Relaxed structures: CdHg3Mg4S2Se6

A uniaxial stress strained CdHg3Mg4S2Se6 along [010]. Positive strain is tensile. Indices refer to the conventional cell of the ordered crystal (Cm). On the hexagonal axes of the simpler crystal in which Hg and Cd aren't told apart, [010] is of the type <11-20>. The atoms and the rest of the lattice relaxed, so that the only stress is the imposed one.

CdHg3Mg4S2Se6 (Cm), -2% uniaxial strain along [010], relaxed in HSE06 (VASP):
{"group": "Cm", "cell": {"a": 28.631, "b": 4.168, "c": 7.43, "beta": 105.03}, "sites": [["Cd", "2a", 0.0061, 0.5, 0.8403], ["Hg", "2a", 0.0054, 0, 0.3388], ["Hg", "2a", 0.3725, 0.5, 0.8706], ["Hg", "2a", 0.3727, 0, 0.373], ["Mg", "2a", 0.1239, 0, 0.1245], ["Mg", "2a", 0.124, 0.5, 0.6237], ["Mg", "2a", 0.247, 0.5, 0.0811], ["Mg", "2a", 0.2471, 0, 0.5809], ["S", "2a", 0.0353, 0, 0.0382], ["S", "2a", 0.0354, 0.5, 0.5408], ["Se", "2a", 0.1539, 0.5, 0.9836], ["Se", "2a", 0.1541, 0, 0.4838], ["Se", "2a", 0.2762, 0.5, 0.7806], ["Se", "2a", 0.2763, 0, 0.2806], ["Se", "2a", 0.4089, 0.5, 0.2365], ["Se", "2a", 0.4095, 0, 0.7379]]}

CdHg3Mg4S2Se6 (Cm), -2% uniaxial strain along [010], relaxed in PBEsol (VASP):
{"group": "Cm", "cell": {"a": 28.467, "b": 4.154, "c": 7.403, "beta": 105.05}, "sites": [["Cd", "2a", 0.006, 0.5, 0.8405], ["Hg", "2a", 0.0057, 0, 0.3392], ["Hg", "2a", 0.3728, 0.5, 0.8712], ["Hg", "2a", 0.373, 0, 0.3732], ["Mg", "2a", 0.1235, 0, 0.1236], ["Mg", "2a", 0.1237, 0.5, 0.6232], ["Mg", "2a", 0.2473, 0.5, 0.0815], ["Mg", "2a", 0.2474, 0, 0.5813], ["S", "2a", 0.0344, 0, 0.0369], ["S", "2a", 0.0347, 0.5, 0.5412], ["Se", "2a", 0.1537, 0.5, 0.983], ["Se", "2a", 0.1539, 0, 0.483], ["Se", "2a", 0.2766, 0.5, 0.7813], ["Se", "2a", 0.2767, 0, 0.2813], ["Se", "2a", 0.4091, 0.5, 0.2366], ["Se", "2a", 0.4097, 0, 0.7379]]}

CdHg3Mg4S2Se6 (Cm), -2% uniaxial strain along [010], relaxed in r2SCAN (VASP):
{"group": "Cm", "cell": {"a": 28.643, "b": 4.166, "c": 7.427, "beta": 105.0}, "sites": [["Cd", "2a", 0.4938, 0, 0.1594], ["Hg", "2a", 0.1276, 0.5, 0.6273], ["Hg", "2a", 0.128, 0, 0.1307], ["Hg", "2a", 0.4945, 0.5, 0.6612], ["Mg", "2a", 0.2531, 0, 0.9189], ["Mg", "2a", 0.2531, 0.5, 0.4194], ["Mg", "2a", 0.3758, 0, 0.3755], ["Mg", "2a", 0.3759, 0.5, 0.875], ["S", "2a", 0.4642, 0, 0.4576], ["S", "2a", 0.4644, 0.5, 0.9621], ["Se", "2a", 0.0901, 0.5, 0.2622], ["Se", "2a", 0.091, 0, 0.7642], ["Se", "2a", 0.2241, 0.5, 0.7197], ["Se", "2a", 0.2243, 0, 0.2199], ["Se", "2a", 0.346, 0.5, 0.5161], ["Se", "2a", 0.3461, 0, 0.016]]}

CdHg3Mg4S2Se6 (Cm), -1% uniaxial strain along [010], relaxed in HSE06 (VASP):
{"group": "Cm", "cell": {"a": 28.567, "b": 4.211, "c": 7.397, "beta": 105.01}, "sites": [["Cd", "2a", 0.0062, 0.5, 0.8405], ["Hg", "2a", 0.0056, 0, 0.3391], ["Hg", "2a", 0.3727, 0.5, 0.8708], ["Hg", "2a", 0.3728, 0, 0.3731], ["Mg", "2a", 0.124, 0, 0.1246], ["Mg", "2a", 0.1241, 0.5, 0.6238], ["Mg", "2a", 0.2471, 0.5, 0.0809], ["Mg", "2a", 0.2472, 0, 0.5808], ["S", "2a", 0.0352, 0, 0.0361], ["S", "2a", 0.0353, 0.5, 0.5387], ["Se", "2a", 0.1537, 0.5, 0.9853], ["Se", "2a", 0.1539, 0, 0.4855], ["Se", "2a", 0.2761, 0.5, 0.7784], ["Se", "2a", 0.2762, 0, 0.2783], ["Se", "2a", 0.4087, 0.5, 0.2389], ["Se", "2a", 0.4093, 0, 0.7401]]}

CdHg3Mg4S2Se6 (Cm), -1% uniaxial strain along [010], relaxed in PBEsol (VASP):
{"group": "Cm", "cell": {"a": 28.396, "b": 4.196, "c": 7.369, "beta": 105.02}, "sites": [["Cd", "2a", 0.0061, 0.5, 0.8405], ["Hg", "2a", 0.006, 0, 0.3394], ["Hg", "2a", 0.373, 0.5, 0.8718], ["Hg", "2a", 0.3732, 0, 0.3736], ["Mg", "2a", 0.1236, 0, 0.1238], ["Mg", "2a", 0.1238, 0.5, 0.6234], ["Mg", "2a", 0.2474, 0.5, 0.0812], ["Mg", "2a", 0.2475, 0, 0.581], ["S", "2a", 0.0343, 0, 0.0345], ["S", "2a", 0.0345, 0.5, 0.5389], ["Se", "2a", 0.1536, 0.5, 0.9849], ["Se", "2a", 0.1537, 0, 0.4849], ["Se", "2a", 0.2765, 0.5, 0.7787], ["Se", "2a", 0.2765, 0, 0.2787], ["Se", "2a", 0.409, 0.5, 0.2393], ["Se", "2a", 0.4095, 0, 0.7404]]}

CdHg3Mg4S2Se6 (Cm), -1% uniaxial strain along [010], relaxed in r2SCAN (VASP):
{"group": "Cm", "cell": {"a": 28.579, "b": 4.209, "c": 7.392, "beta": 104.97}, "sites": [["Cd", "2a", 0.0064, 0.5, 0.8407], ["Hg", "2a", 0.0057, 0, 0.3391], ["Hg", "2a", 0.3722, 0.5, 0.8699], ["Hg", "2a", 0.3726, 0, 0.3731], ["Mg", "2a", 0.1242, 0, 0.1248], ["Mg", "2a", 0.1243, 0.5, 0.6243], ["Mg", "2a", 0.247, 0, 0.5805], ["Mg", "2a", 0.247, 0.5, 0.0809], ["S", "2a", 0.0355, 0, 0.0356], ["S", "2a", 0.0357, 0.5, 0.5401], ["Se", "2a", 0.1538, 0.5, 0.9856], ["Se", "2a", 0.1539, 0, 0.4855], ["Se", "2a", 0.2756, 0.5, 0.7778], ["Se", "2a", 0.2758, 0, 0.278], ["Se", "2a", 0.4089, 0.5, 0.2385], ["Se", "2a", 0.4098, 0, 0.7404]]}

CdHg3Mg4S2Se6 (Cm), +1% uniaxial strain along [010], relaxed in HSE06 (VASP):
{"group": "Cm", "cell": {"a": 28.422, "b": 4.296, "c": 7.329, "beta": 104.92}, "sites": [["Cd", "2a", 0.0065, 0.5, 0.1725], ["Hg", "2a", 0.0061, 0, 0.6729], ["Hg", "2a", 0.373, 0.5, 0.8741], ["Hg", "2a", 0.3731, 0, 0.3725], ["Mg", "2a", 0.1242, 0, 0.1237], ["Mg", "2a", 0.1243, 0.5, 0.6247], ["Mg", "2a", 0.2473, 0.5, 0.4143], ["Mg", "2a", 0.2474, 0, 0.9145], ["S", "2a", 0.0349, 0, 0.0384], ["S", "2a", 0.035, 0.5, 0.5358], ["Se", "2a", 0.1534, 0.5, 0.318], ["Se", "2a", 0.1537, 0, 0.8182], ["Se", "2a", 0.2758, 0, 0.2782], ["Se", "2a", 0.2758, 0.5, 0.7781], ["Se", "2a", 0.4085, 0.5, 0.5729], ["Se", "2a", 0.409, 0, 0.073]]}

CdHg3Mg4S2Se6 (Cm), +1% uniaxial strain along [010], relaxed in PBEsol (VASP):
{"group": "Cm", "cell": {"a": 28.248, "b": 4.281, "c": 7.297, "beta": 104.96}, "sites": [["Cd", "2a", 0.0065, 0.5, 0.1729], ["Hg", "2a", 0.0064, 0, 0.6736], ["Hg", "2a", 0.3734, 0.5, 0.8737], ["Hg", "2a", 0.3735, 0, 0.3723], ["Mg", "2a", 0.1239, 0, 0.1234], ["Mg", "2a", 0.1241, 0.5, 0.6242], ["Mg", "2a", 0.2476, 0.5, 0.4149], ["Mg", "2a", 0.2477, 0, 0.915], ["S", "2a", 0.0341, 0, 0.0387], ["S", "2a", 0.0342, 0.5, 0.5347], ["Se", "2a", 0.1532, 0.5, 0.3173], ["Se", "2a", 0.1534, 0, 0.8177], ["Se", "2a", 0.2761, 0, 0.2791], ["Se", "2a", 0.2762, 0.5, 0.779], ["Se", "2a", 0.4087, 0.5, 0.5725], ["Se", "2a", 0.4093, 0, 0.0727]]}

CdHg3Mg4S2Se6 (Cm), +1% uniaxial strain along [010], relaxed in r2SCAN (VASP):
{"group": "Cm", "cell": {"a": 28.44, "b": 4.294, "c": 7.321, "beta": 104.91}, "sites": [["Cd", "2a", 0.0067, 0.5, 0.1729], ["Hg", "2a", 0.0061, 0, 0.6732], ["Hg", "2a", 0.3727, 0.5, 0.8733], ["Hg", "2a", 0.3729, 0, 0.3709], ["Mg", "2a", 0.1244, 0, 0.1241], ["Mg", "2a", 0.1245, 0.5, 0.6249], ["Mg", "2a", 0.2472, 0.5, 0.4144], ["Mg", "2a", 0.2472, 0, 0.9147], ["S", "2a", 0.0352, 0, 0.0398], ["S", "2a", 0.0354, 0.5, 0.5356], ["Se", "2a", 0.1535, 0.5, 0.318], ["Se", "2a", 0.1536, 0, 0.8182], ["Se", "2a", 0.2754, 0.5, 0.7782], ["Se", "2a", 0.2754, 0, 0.2782], ["Se", "2a", 0.4086, 0.5, 0.5725], ["Se", "2a", 0.4095, 0, 0.0726]]}

CdHg3Mg4S2Se6 (Cm), +2% uniaxial strain along [010], relaxed in HSE06 (VASP):
{"group": "Cm", "cell": {"a": 28.346, "b": 4.338, "c": 7.294, "beta": 104.88}, "sites": [["Cd", "2a", 0.0066, 0.5, 0.1732], ["Hg", "2a", 0.0062, 0, 0.6737], ["Hg", "2a", 0.3732, 0.5, 0.8735], ["Hg", "2a", 0.3733, 0, 0.372], ["Mg", "2a", 0.1244, 0, 0.1238], ["Mg", "2a", 0.1244, 0.5, 0.6248], ["Mg", "2a", 0.2474, 0.5, 0.4148], ["Mg", "2a", 0.2475, 0, 0.915], ["S", "2a", 0.0348, 0, 0.0407], ["S", "2a", 0.0349, 0.5, 0.538], ["Se", "2a", 0.1533, 0.5, 0.3158], ["Se", "2a", 0.1535, 0, 0.816], ["Se", "2a", 0.2757, 0, 0.2805], ["Se", "2a", 0.2757, 0.5, 0.7804], ["Se", "2a", 0.4084, 0.5, 0.5697], ["Se", "2a", 0.4089, 0, 0.0699]]}

CdHg3Mg4S2Se6 (Cm), +2% uniaxial strain along [010], relaxed in PBEsol (VASP):
{"group": "Cm", "cell": {"a": 28.169, "b": 4.323, "c": 7.258, "beta": 104.91}, "sites": [["Cd", "2a", 0.0066, 0.5, 0.1739], ["Hg", "2a", 0.0065, 0, 0.6747], ["Hg", "2a", 0.3736, 0.5, 0.8722], ["Hg", "2a", 0.3736, 0, 0.3708], ["Mg", "2a", 0.124, 0, 0.1235], ["Mg", "2a", 0.1242, 0.5, 0.6243], ["Mg", "2a", 0.2477, 0.5, 0.416], ["Mg", "2a", 0.2478, 0, 0.9161], ["S", "2a", 0.034, 0, 0.0415], ["S", "2a", 0.0341, 0.5, 0.5374], ["Se", "2a", 0.1531, 0.5, 0.3149], ["Se", "2a", 0.1533, 0, 0.8153], ["Se", "2a", 0.276, 0, 0.2821], ["Se", "2a", 0.276, 0.5, 0.7821], ["Se", "2a", 0.4086, 0.5, 0.5684], ["Se", "2a", 0.4092, 0, 0.0686]]}

CdHg3Mg4S2Se6 (Cm), +2% uniaxial strain along [010], relaxed in r2SCAN (VASP):
{"group": "Cm", "cell": {"a": 28.363, "b": 4.336, "c": 7.284, "beta": 104.85}, "sites": [["Cd", "2a", 0.0068, 0.5, 0.1737], ["Hg", "2a", 0.0062, 0, 0.6742], ["Hg", "2a", 0.3729, 0.5, 0.8721], ["Hg", "2a", 0.373, 0, 0.3697], ["Mg", "2a", 0.1245, 0, 0.1245], ["Mg", "2a", 0.1246, 0.5, 0.6254], ["Mg", "2a", 0.2473, 0.5, 0.4152], ["Mg", "2a", 0.2474, 0, 0.9154], ["S", "2a", 0.0351, 0, 0.0424], ["S", "2a", 0.0352, 0.5, 0.5382], ["Se", "2a", 0.1533, 0.5, 0.316], ["Se", "2a", 0.1535, 0, 0.8163], ["Se", "2a", 0.2752, 0.5, 0.7808], ["Se", "2a", 0.2753, 0, 0.2807], ["Se", "2a", 0.4085, 0.5, 0.5685], ["Se", "2a", 0.4094, 0, 0.0687]]}

CdHg3Mg4S2Se6 (Cm), +2% uniaxial strain along [010], other dimensions held, relaxed in HSE06 (VASP):
{"group": "Cm", "cell": {"a": 28.495, "b": 4.338, "c": 7.364, "beta": 104.97}, "sites": [["Cd", "2a", 0.0065, 0.5, 0.1727], ["Hg", "2a", 0.0061, 0, 0.6731], ["Hg", "2a", 0.3733, 0.5, 0.8741], ["Hg", "2a", 0.3734, 0, 0.3726], ["Mg", "2a", 0.1242, 0, 0.1237], ["Mg", "2a", 0.1243, 0.5, 0.6247], ["Mg", "2a", 0.2474, 0.5, 0.4145], ["Mg", "2a", 0.2475, 0, 0.9147], ["S", "2a", 0.0348, 0, 0.0389], ["S", "2a", 0.0348, 0.5, 0.5363], ["Se", "2a", 0.1533, 0.5, 0.3173], ["Se", "2a", 0.1535, 0, 0.8175], ["Se", "2a", 0.2758, 0, 0.2789], ["Se", "2a", 0.2758, 0.5, 0.7789], ["Se", "2a", 0.4084, 0.5, 0.5718], ["Se", "2a", 0.4089, 0, 0.072]]}

CdHg3Mg4S2Se6 (Cm), +2% uniaxial strain along [010], other dimensions held, relaxed in PBEsol (VASP):
{"group": "Cm", "cell": {"a": 28.324, "b": 4.323, "c": 7.333, "beta": 105.0}, "sites": [["Cd", "2a", 0.4935, 0, 0.1599], ["Hg", "2a", 0.1263, 0.5, 0.6247], ["Hg", "2a", 0.1263, 0, 0.1261], ["Hg", "2a", 0.4936, 0.5, 0.661], ["Mg", "2a", 0.2522, 0.5, 0.4196], ["Mg", "2a", 0.2522, 0, 0.9197], ["Mg", "2a", 0.3759, 0, 0.3762], ["Mg", "2a", 0.3761, 0.5, 0.8756], ["S", "2a", 0.4659, 0, 0.467], ["S", "2a", 0.4661, 0.5, 0.9714], ["Se", "2a", 0.0909, 0.5, 0.2534], ["Se", "2a", 0.0915, 0, 0.7543], ["Se", "2a", 0.2238, 0, 0.2275], ["Se", "2a", 0.2239, 0.5, 0.7276], ["Se", "2a", 0.3467, 0.5, 0.5104], ["Se", "2a", 0.3469, 0, 0.0105]]}

CdHg3Mg4S2Se6 (Cm), +2% uniaxial strain along [010], other dimensions held, relaxed in r2SCAN (VASP):
{"group": "Cm", "cell": {"a": 28.514, "b": 4.336, "c": 7.357, "beta": 104.95}, "sites": [["Cd", "2a", 0.0068, 0.5, 0.8404], ["Hg", "2a", 0.0062, 0, 0.3389], ["Hg", "2a", 0.373, 0.5, 0.8727], ["Hg", "2a", 0.3731, 0, 0.3753], ["Mg", "2a", 0.1244, 0, 0.1246], ["Mg", "2a", 0.1245, 0.5, 0.624], ["Mg", "2a", 0.2473, 0.5, 0.08], ["Mg", "2a", 0.2474, 0, 0.5799], ["S", "2a", 0.0351, 0, 0.0297], ["S", "2a", 0.0352, 0.5, 0.5343], ["Se", "2a", 0.1533, 0.5, 0.9893], ["Se", "2a", 0.1535, 0, 0.4893], ["Se", "2a", 0.2754, 0.5, 0.7718], ["Se", "2a", 0.2754, 0, 0.2719], ["Se", "2a", 0.4085, 0.5, 0.2456], ["Se", "2a", 0.4093, 0, 0.7472]]}
